Relaxed structures: Ta3W3N4

A uniaxial stress strained Ta3W3N4 along [001]. Positive strain is tensile. The atoms and the rest of the lattice relaxed, so that the only stress is the imposed one.

Ta3W3N4 (P4mm), relaxed in optB88-vdW (VASP):
{"group": "P4mm", "cell": {"a": 3.046, "c": 12.748}, "sites": [["N", "1a", 0, 0, 0.1753], ["N", "1a", 0, 0, 0.8259], ["N", "1b", 0.5, 0.5, 0.3212], ["N", "1b", 0.5, 0.5, 0.6763], ["Ta", "1a", 0, 0, 0.3531], ["Ta", "1a", 0, 0, 0.6465], ["Ta", "1b", 0.5, 0.5, 0.8525], ["W", "1a", 0, 0, 0.0035], ["W", "1b", 0.5, 0.5, 0.1459], ["W", "1b", 0.5, 0.5, 0.4997]]}

Ta3W3N4 (P4mm), +0.75% uniaxial strain along [001], relaxed in r2SCAN (VASP):
{"group": "P4mm", "cell": {"a": 3.025, "c": 12.828}, "sites": [["N", "1a", 0, 0, 0.1755], ["N", "1a", 0, 0, 0.8258], ["N", "1b", 0.5, 0.5, 0.3204], ["N", "1b", 0.5, 0.5, 0.677], ["Ta", "1a", 0, 0, 0.354], ["Ta", "1a", 0, 0, 0.6454], ["Ta", "1b", 0.5, 0.5, 0.8533], ["W", "1a", 0, 0, 0.0037], ["W", "1b", 0.5, 0.5, 0.1452], ["W", "1b", 0.5, 0.5, 0.4998]]}

Ta3W3N4 (P4mm), +0.75% uniaxial strain along [001], relaxed in PBEsol (Quantum ESPRESSO):
{"group": "P4mm", "cell": {"a": 3.015, "c": 12.667}, "sites": [["N", "1a", 0, 0, 0.1749], ["N", "1a", 0, 0, 0.8262], ["N", "1b", 0.5, 0.5, 0.3217], ["N", "1b", 0.5, 0.5, 0.6757], ["Ta", "1a", 0, 0, 0.3525], ["Ta", "1a", 0, 0, 0.6475], ["Ta", "1b", 0.5, 0.5, 0.8515], ["W", "1a", 0, 0, 0.0034], ["W", "1b", 0.5, 0.5, 0.1469], ["W", "1b", 0.5, 0.5, 0.4998]]}

Ta3W3N4 (P4mm), +0.75% uniaxial strain along [001], relaxed in optB88-vdW (VASP):
{"group": "P4mm", "cell": {"a": 3.041, "c": 12.844}, "sites": [["N", "1a", 0, 0, 0.175], ["N", "1a", 0, 0, 0.8261], ["N", "1b", 0.5, 0.5, 0.3212], ["N", "1b", 0.5, 0.5, 0.6763], ["Ta", "1a", 0, 0, 0.3532], ["Ta", "1a", 0, 0, 0.6463], ["Ta", "1b", 0.5, 0.5, 0.8527], ["W", "1a", 0, 0, 0.0037], ["W", "1b", 0.5, 0.5, 0.1458], ["W", "1b", 0.5, 0.5, 0.4998]]}

Ta3W3N4 (P4mm), +1.5% uniaxial strain along [001], relaxed in r2SCAN (VASP):
{"group": "P4mm", "cell": {"a": 3.02, "c": 12.924}, "sites": [["N", "1a", 0, 0, 0.1753], ["N", "1a", 0, 0, 0.826], ["N", "1b", 0.5, 0.5, 0.3205], ["N", "1b", 0.5, 0.5, 0.6769], ["Ta", "1a", 0, 0, 0.354], ["Ta", "1a", 0, 0, 0.6452], ["Ta", "1b", 0.5, 0.5, 0.8534], ["W", "1a", 0, 0, 0.0039], ["W", "1b", 0.5, 0.5, 0.145], ["W", "1b", 0.5, 0.5, 0.4998]]}

Ta3W3N4 (P4mm), +1.5% uniaxial strain along [001], relaxed in PBEsol (Quantum ESPRESSO):
{"group": "P4mm", "cell": {"a": 3.011, "c": 12.762}, "sites": [["N", "1a", 0, 0, 0.1747], ["N", "1a", 0, 0, 0.8263], ["N", "1b", 0.5, 0.5, 0.3216], ["N", "1b", 0.5, 0.5, 0.6757], ["Ta", "1a", 0, 0, 0.3525], ["Ta", "1a", 0, 0, 0.6473], ["Ta", "1b", 0.5, 0.5, 0.8516], ["W", "1a", 0, 0, 0.0036], ["W", "1b", 0.5, 0.5, 0.1468], ["W", "1b", 0.5, 0.5, 0.4998]]}

Ta3W3N4 (P4mm), +1.5% uniaxial strain along [001], relaxed in optB88-vdW (VASP):
{"group": "P4mm", "cell": {"a": 3.036, "c": 12.939}, "sites": [["N", "1a", 0, 0, 0.1748], ["N", "1a", 0, 0, 0.8263], ["N", "1b", 0.5, 0.5, 0.3212], ["N", "1b", 0.5, 0.5, 0.6763], ["Ta", "1a", 0, 0, 0.3532], ["Ta", "1a", 0, 0, 0.6461], ["Ta", "1b", 0.5, 0.5, 0.8528], ["W", "1a", 0, 0, 0.0039], ["W", "1b", 0.5, 0.5, 0.1456], ["W", "1b", 0.5, 0.5, 0.4998]]}

Ta3W3N4 (P4mm), +2.25% uniaxial strain along [001], relaxed in r2SCAN (VASP):
{"group": "P4mm", "cell": {"a": 3.016, "c": 13.019}, "sites": [["N", "1a", 0, 0, 0.1751], ["N", "1a", 0, 0, 0.8262], ["N", "1b", 0.5, 0.5, 0.3206], ["N", "1b", 0.5, 0.5, 0.6768], ["Ta", "1a", 0, 0, 0.3541], ["Ta", "1a", 0, 0, 0.645], ["Ta", "1b", 0.5, 0.5, 0.8537], ["W", "1a", 0, 0, 0.004], ["W", "1b", 0.5, 0.5, 0.1448], ["W", "1b", 0.5, 0.5, 0.4998]]}

Ta3W3N4 (P4mm), +2.25% uniaxial strain along [001], relaxed in PBEsol (Quantum ESPRESSO):
{"group": "P4mm", "cell": {"a": 3.006, "c": 12.856}, "sites": [["N", "1a", 0, 0, 0.1744], ["N", "1a", 0, 0, 0.8265], ["N", "1b", 0.5, 0.5, 0.3216], ["N", "1b", 0.5, 0.5, 0.6757], ["Ta", "1a", 0, 0, 0.3526], ["Ta", "1a", 0, 0, 0.647], ["Ta", "1b", 0.5, 0.5, 0.8518], ["W", "1a", 0, 0, 0.0038], ["W", "1b", 0.5, 0.5, 0.1466], ["W", "1b", 0.5, 0.5, 0.4998]]}

Ta3W3N4 (P4mm), +2.25% uniaxial strain along [001], relaxed in optB88-vdW (VASP):
{"group": "P4mm", "cell": {"a": 3.031, "c": 13.035}, "sites": [["N", "1a", 0, 0, 0.1745], ["N", "1a", 0, 0, 0.8265], ["N", "1b", 0.5, 0.5, 0.3212], ["N", "1b", 0.5, 0.5, 0.6763], ["Ta", "1a", 0, 0, 0.3533], ["Ta", "1a", 0, 0, 0.6458], ["Ta", "1b", 0.5, 0.5, 0.8531], ["W", "1a", 0, 0, 0.0041], ["W", "1b", 0.5, 0.5, 0.1455], ["W", "1b", 0.5, 0.5, 0.4998]]}

Ta3W3N4 (P4mm), +2.25% uniaxial strain along [001], other dimensions held, relaxed in r2SCAN (VASP):
{"group": "P4mm", "cell": {"a": 3.03, "c": 13.019}, "sites": [["N", "1a", 0, 0, 0.1749], ["N", "1a", 0, 0, 0.8263], ["N", "1b", 0.5, 0.5, 0.3207], ["N", "1b", 0.5, 0.5, 0.6767], ["Ta", "1a", 0, 0, 0.3541], ["Ta", "1a", 0, 0, 0.645], ["Ta", "1b", 0.5, 0.5, 0.8536], ["W", "1a", 0, 0, 0.0041], ["W", "1b", 0.5, 0.5, 0.1448], ["W", "1b", 0.5, 0.5, 0.4998]]}

Ta3W3N4 (P4mm), +2.25% uniaxial strain along [001], other dimensions held, relaxed in PBEsol (Quantum ESPRESSO):
{"group": "P4mm", "cell": {"a": 3.02, "c": 12.856}, "sites": [["N", "1a", 0, 0, 0.1743], ["N", "1a", 0, 0, 0.8266], ["N", "1b", 0.5, 0.5, 0.3217], ["N", "1b", 0.5, 0.5, 0.6756], ["Ta", "1a", 0, 0, 0.3525], ["Ta", "1a", 0, 0, 0.6471], ["Ta", "1b", 0.5, 0.5, 0.8518], ["W", "1a", 0, 0, 0.0038], ["W", "1b", 0.5, 0.5, 0.1466], ["W", "1b", 0.5, 0.5, 0.4998]]}

Ta3W3N4 (P4mm), +2.25% uniaxial strain along [001], other dimensions held, relaxed in optB88-vdW (VASP):
{"group": "P4mm", "cell": {"a": 3.046, "c": 13.035}, "sites": [["N", "1a", 0, 0, 0.1744], ["N", "1a", 0, 0, 0.8266], ["N", "1b", 0.5, 0.5, 0.3213], ["N", "1b", 0.5, 0.5, 0.6761], ["Ta", "1a", 0, 0, 0.3533], ["Ta", "1a", 0, 0, 0.6458], ["Ta", "1b", 0.5, 0.5, 0.853], ["W", "1a", 0, 0, 0.0041], ["W", "1b", 0.5, 0.5, 0.1455], ["W", "1b", 0.5, 0.5, 0.4997]]}
